Relaxed structures: Ag2Mo2O7

In Ag2Mo2O7, every Ag atom was replaced by Na, Cu or Au. Each began in the structure of Ag2Mo2O7, and the atoms and the lattice relaxed within its symmetry.

Ag2Mo2O7 (P-1), relaxed in PBEsol:
{"group": "P-1", "cell": {"a": 5.998, "b": 7.413, "c": 7.59, "alpha": 117.1, "beta": 94.9, "gamma": 97.02}, "sites": [["Ag", "2i", 0.157, 0.6984, 0.5016], ["Ag", "2i", 0.3934, 0.3165, 0.3085], ["Mo", "2i", 0.1528, 0.7047, 0.9903], ["Mo", "2i", 0.3733, 0.2663, 0.7712], ["O", "2i", 0.0199, 0.6195, 0.74], ["O", "2i", 0.1114, 0.3572, 0.9104], ["O", "2i", 0.2096, 0.9661, 0.0894], ["O", "2i", 0.2693, 0.2682, 0.5478], ["O", "2i", 0.2996, 0.0137, 0.7237], ["O", "2i", 0.3221, 0.7147, 0.2493], ["O", "2i", 0.4457, 0.6213, 0.9183]]}

Ag2Mo2O7 (P-1), relaxed in PBE0-1/3:
{"group": "P-1", "cell": {"a": 6.033, "b": 7.583, "c": 7.69, "alpha": 117.73, "beta": 91.55, "gamma": 94.28}, "sites": [["Ag", "2i", 0.0943, 0.7555, 0.528], ["Ag", "2i", 0.3966, 0.2436, 0.2469], ["Mo", "2i", 0.1335, 0.6893, 0.9854], ["Mo", "2i", 0.4098, 0.2811, 0.7653], ["O", "2i", 0.031, 0.6328, 0.753], ["O", "2i", 0.1265, 0.3697, 0.9125], ["O", "2i", 0.1712, 0.9419, 0.1041], ["O", "2i", 0.298, 0.7037, 0.258], ["O", "2i", 0.3058, 0.2775, 0.5526], ["O", "2i", 0.3471, 0.0433, 0.7319], ["O", "2i", 0.4333, 0.6158, 0.9242]]}

Na2Mo2O7 (P-1), relaxed in PBE0-1/3:
{"group": "P-1", "cell": {"a": 6.101, "b": 7.537, "c": 7.893, "alpha": 115.6, "beta": 103.53, "gamma": 92.1}, "sites": [["Mo", "2i", 0.1774, 0.9925, 0.6888], ["Mo", "2i", 0.3688, 0.7591, 0.2971], ["Na", "2i", 0.1187, 0.5024, 0.7323], ["Na", "2i", 0.2832, 0.2228, 0.2546], ["O", "2i", 0.058, 0.7592, 0.6416], ["O", "2i", 0.0952, 0.9054, 0.3707], ["O", "2i", 0.2547, 0.7165, 0.0624], ["O", "2i", 0.2604, 0.1144, 0.9351], ["O", "2i", 0.2719, 0.5482, 0.3078], ["O", "2i", 0.3383, 0.2623, 0.6864], ["O", "2i", 0.4545, 0.9293, 0.6187]]}

Na2Mo2O7 (P-1), relaxed in HSE06:
{"group": "P-1", "cell": {"a": 6.131, "b": 7.557, "c": 7.942, "alpha": 115.75, "beta": 103.55, "gamma": 91.91}, "sites": [["Mo", "2i", 0.1766, 0.9908, 0.6871], ["Mo", "2i", 0.3692, 0.7584, 0.297], ["Na", "2i", 0.119, 0.5041, 0.7349], ["Na", "2i", 0.2817, 0.2191, 0.2513], ["O", "2i", 0.0571, 0.7575, 0.6404], ["O", "2i", 0.0946, 0.9055, 0.3707], ["O", "2i", 0.256, 0.7209, 0.064], ["O", "2i", 0.2605, 0.1134, 0.9334], ["O", "2i", 0.2703, 0.5451, 0.3027], ["O", "2i", 0.339, 0.2633, 0.687], ["O", "2i", 0.4524, 0.9267, 0.616]]}

Cu2Mo2O7 (P-1), relaxed in PBE0-1/3:
{"group": "P-1", "cell": {"a": 5.976, "b": 7.124, "c": 7.656, "alpha": 65.87, "beta": 76.33, "gamma": 88.92}, "sites": [["Cu", "2i", 0.1782, 0.5264, 0.2714], ["Cu", "2i", 0.3506, 0.2476, 0.745], ["Mo", "2i", 0.1803, 0.9973, 0.2959], ["Mo", "2i", 0.372, 0.7509, 0.7104], ["O", "2i", 0.0874, 0.751, 0.3391], ["O", "2i", 0.108, 0.9063, 0.6265], ["O", "2i", 0.2489, 0.1185, 0.0466], ["O", "2i", 0.2636, 0.6937, 0.9527], ["O", "2i", 0.2971, 0.5337, 0.6843], ["O", "2i", 0.3174, 0.2706, 0.3089], ["O", "2i", 0.4734, 0.932, 0.3641]]}

Cu2Mo2O7 (P-1), relaxed in HSE06:
{"group": "P-1", "cell": {"a": 6.011, "b": 7.119, "c": 7.697, "alpha": 65.78, "beta": 75.98, "gamma": 88.53}, "sites": [["Cu", "2i", 0.1821, 0.5334, 0.2586], ["Cu", "2i", 0.3528, 0.2417, 0.7539], ["Mo", "2i", 0.1808, 0.9972, 0.2973], ["Mo", "2i", 0.3734, 0.7487, 0.7081], ["O", "2i", 0.089, 0.7511, 0.3372], ["O", "2i", 0.1076, 0.9054, 0.6256], ["O", "2i", 0.2513, 0.1222, 0.047], ["O", "2i", 0.2619, 0.6926, 0.9513], ["O", "2i", 0.2983, 0.5299, 0.6836], ["O", "2i", 0.3175, 0.2736, 0.3095], ["O", "2i", 0.4735, 0.9303, 0.3657]]}

Au2Mo2O7 (P-1), relaxed in PBE0-1/3:
{"group": "P-1", "cell": {"a": 6.24, "b": 7.225, "c": 8.918, "alpha": 66.3, "beta": 78.67, "gamma": 89.69}, "sites": [["Au", "2i", 0.2067, 0.1556, 0.3349], ["Au", "2i", 0.3838, 0.0333, 0.6732], ["Mo", "2i", 0.1767, 0.67, 0.308], ["Mo", "2i", 0.3489, 0.51, 0.7119], ["O", "2i", 0.1095, 0.4704, 0.6179], ["O", "2i", 0.117, 0.8798, 0.3535], ["O", "2i", 0.2135, 0.7709, 0.1023], ["O", "2i", 0.2713, 0.3604, 0.9124], ["O", "2i", 0.2947, 0.7496, 0.7042], ["O", "2i", 0.3338, 0.4215, 0.321], ["O", "2i", 0.4771, 0.6901, 0.3643]]}

Au2Mo2O7 (P-1), relaxed in HSE06:
{"group": "P-1", "cell": {"a": 6.265, "b": 7.215, "c": 8.955, "alpha": 113.39, "beta": 100.74, "gamma": 90.44}, "sites": [["Au", "2i", 0.2084, 0.5069, 0.6644], ["Au", "2i", 0.3851, 0.2964, 0.3263], ["Mo", "2i", 0.1761, 0.0207, 0.6936], ["Mo", "2i", 0.3475, 0.7808, 0.2853], ["O", "2i", 0.1092, 0.9128, 0.3802], ["O", "2i", 0.1161, 0.7638, 0.6467], ["O", "2i", 0.2108, 0.1217, 0.8986], ["O", "2i", 0.2717, 0.7312, 0.0851], ["O", "2i", 0.2937, 0.5474, 0.2939], ["O", "2i", 0.335, 0.2557, 0.6801], ["O", "2i", 0.4776, 0.9447, 0.6387]]}

Au2Mo2O7 (P-1), held on the lattice of Ag2Mo2O7, relaxed in PBEsol:
{"group": "P-1", "cell": {"a": 5.998, "b": 7.414, "c": 7.59, "alpha": 117.1, "beta": 94.9, "gamma": 97.02}, "sites": [["Au", "2i", 0.1531, 0.717, 0.5035], ["Au", "2i", 0.4245, 0.3183, 0.3207], ["Mo", "2i", 0.1458, 0.6928, 0.9734], ["Mo", "2i", 0.3738, 0.2605, 0.774], ["O", "2i", 0.0008, 0.5658, 0.7188], ["O", "2i", 0.1154, 0.3523, 0.9128], ["O", "2i", 0.1951, 0.9465, 0.0381], ["O", "2i", 0.2837, 0.0031, 0.7144], ["O", "2i", 0.2997, 0.2542, 0.5399], ["O", "2i", 0.321, 0.7305, 0.2293], ["O", "2i", 0.4505, 0.6128, 0.901]]}

Au2Mo2O7 (P-1), held on the lattice of Ag2Mo2O7, relaxed in r2SCAN:
{"group": "P-1", "cell": {"a": 6.015, "b": 7.333, "c": 7.687, "alpha": 117.68, "beta": 93.94, "gamma": 94.46}, "sites": [["Au", "2i", 0.1469, 0.7147, 0.5009], ["Au", "2i", 0.4272, 0.3194, 0.3193], ["Mo", "2i", 0.1409, 0.6937, 0.9723], ["Mo", "2i", 0.3823, 0.2546, 0.769], ["O", "2i", 0.0071, 0.5697, 0.7236], ["O", "2i", 0.1213, 0.3509, 0.914], ["O", "2i", 0.1875, 0.9486, 0.0392], ["O", "2i", 0.2995, 0.9973, 0.7121], ["O", "2i", 0.3099, 0.2487, 0.5405], ["O", "2i", 0.3153, 0.7377, 0.2299], ["O", "2i", 0.4448, 0.6086, 0.899]]}

Au2Mo2O7 (P-1), held on the lattice of Ag2Mo2O7, relaxed in PBE0-1/3 (doubtful: a control may not isolate what it is meant to, or may not be quite as described):
{"group": "P-1", "cell": {"a": 6.014, "b": 7.686, "c": 7.701, "alpha": 116.94, "beta": 95.93, "gamma": 91.97}, "sites": [["Au", "2i", 0.1305, 0.5174, 0.749], ["Au", "2i", 0.4385, 0.3219, 0.3189], ["Mo", "2i", 0.1342, 0.9449, 0.6634], ["Mo", "2i", 0.3893, 0.774, 0.2613], ["O", "2i", 0.0118, 0.704, 0.5277], ["O", "2i", 0.1281, 0.9259, 0.3606], ["O", "2i", 0.1654, 0.9893, 0.8961], ["O", "2i", 0.2887, 0.7149, 0.0219], ["O", "2i", 0.316, 0.2122, 0.7372], ["O", "2i", 0.3401, 0.548, 0.2552], ["O", "2i", 0.4445, 0.8858, 0.5954]]}

Au2Mo2O7 (P-1), held on the lattice of Ag2Mo2O7, relaxed in HSE06 (doubtful: a control may not isolate what it is meant to, or may not be quite as described):
{"group": "P-1", "cell": {"a": 6.025, "b": 7.694, "c": 7.788, "alpha": 116.71, "beta": 97.02, "gamma": 91.98}, "sites": [["Au", "2i", 0.1317, 0.5165, 0.7494], ["Au", "2i", 0.4395, 0.3244, 0.3192], ["Mo", "2i", 0.1365, 0.9439, 0.6627], ["Mo", "2i", 0.3853, 0.7764, 0.2615], ["O", "2i", 0.0106, 0.7022, 0.524], ["O", "2i", 0.1261, 0.9262, 0.3607], ["O", "2i", 0.1666, 0.9858, 0.8934], ["O", "2i", 0.2812, 0.7146, 0.0223], ["O", "2i", 0.3185, 0.2102, 0.7358], ["O", "2i", 0.3388, 0.5498, 0.2569], ["O", "2i", 0.4476, 0.8862, 0.598]]}
